Tetragonal KCl2F from first principles

This crystal was modelled from RbCl2F (P4/mmm) by replacing Rb by K.

How was it computed?
r2SCAN: meta-GGA DFT (our DFT code), gave the structure
HSE06: hybrid DFT (our DFT code), at the r2SCAN geometry
PBEsol: plane-wave DFT (VASP), relaxed for itself

Computing times, on virtual CPUs of a shared AMD EPYC server
Method | k-points | One run
r2SCAN (our DFT code) | 8×8×5 | 24 s on 1 CPU
PBEsol (VASP) | 8×8×5 | not given
TASK (GPAW) | 8×8×5 | not given
LAK (VASP) | 8×8×5 | not given
TASK (VASP) | 8×8×5 | not given
DD-r2SCANH (VASP) | 4×4×3 | not given
HSE06 (our DFT code) | 4×4×3 | 20 s on 1 CPU
RPA@r2SCAN (VASP) | n/a | not given
One run is the wall time to compute the 4-atom cell from scratch, at fixed geometry with those k-points, plus any analysis of its bands, orbitals and charges, which differs between methods. One run of DD-r2SCANH (VASP) leaves out the run for its permittivity. The RPA's time for a cell covers about twenty starts of its program, on the primitive cell and several k-meshes, which count as one run.

Where are the atoms?
data_KCl2F
_symmetry_space_group_name_H-M 'P4/mmm'
_symmetry_Int_Tables_number 123
_cell_length_a 3.752
_cell_length_b 3.752
_cell_length_c 6.936
_cell_angle_alpha 90
_cell_angle_beta 90
_cell_angle_gamma 90
loop_
_atom_site_label
_atom_site_fract_x
_atom_site_fract_y
_atom_site_fract_z
F1 0.5 0.5 0
Cl1 0.5 0.5 0.3517
K1 0 0 0

What does the calculation predict?
Property | Method and value
Band gap (eV) | r2SCAN gives 2.55, HSE06 gives 3.75, PBEsol gives 2.17
Formation energy (eV/atom) | r2SCAN gives −1.532, PBEsol gives −1.434
Volume per atom (Å³) | r2SCAN gives 24.41, PBEsol gives 24.11
Mean static permittivity | r2SCAN gives 14.4, PBEsol gives 18.4
Harmonic-mean electron mass (m_e) | r2SCAN gives 0.563, PBEsol gives 0.496

In r2SCAN the gap is indirect; the valence edge is mainly Cl p; the conduction edge is mainly Cl p. In our DFT code, PBEsol gives a mean static permittivity of 21.4 (while in VASP it gives 18.4). The hybrid DD-r2SCANH in the program VASP disagrees on the band gap, giving 5.64 eV. LDA in our DFT code disagrees on the volume per atom, giving 22.07 Å³. The cohesive energies that follow leave out zero-point motion and spin-orbit coupling. Auxiliary-field quantum Monte Carlo (AFQMC, in our DFT code with VASP) gives a cohesive energy of 2.62 ± 0.06 eV/atom at the r2SCAN geometry, while PBEsol gives 2.80, r2SCAN gives 2.61, Hartree-Fock gives 1.42 and the RPA on Hartree-Fock's orbitals gives 2.36.

What is known of its stability?
At 0 K, r2SCAN finds no imaginary vibration at the zone centre, though PBEsol finds almost no stiffness against one strain. The RPA's numerical error is about 5 meV per atom in a crystal with a clear gap and 15 in one without, or at times three times that, so it doesn't resolve smaller differences. In RPA@r2SCAN (VASP), at the r2SCAN geometry, this crystal's formation energy from the elements is −1.491 eV/atom.